Relaxed structures: TaNbC2

Films of TaNbC2 with (11-20) faces were cut to different thicknesses. Each has the bulk's composition, and bare surfaces. The in-plane lattice was held at the bulk's, and all atoms relaxed.

The (11-20) surface of TaNbC2 (P-6m2), 3.7 Å film, relaxed in LDA:
8
Lattice="4.3659 0 0 0 6.342 0 0 0 14.8308" pbc="T T F"
C 2.434 0.925 5.979
Ta 0.251 0.833 6.234
C 0.251 5.438 7.196
Nb 2.434 5.487 7.279
C 0.251 2.267 7.635
Nb 2.434 2.316 7.551
Ta 0.251 4.004 8.597
C 2.434 4.096 8.851
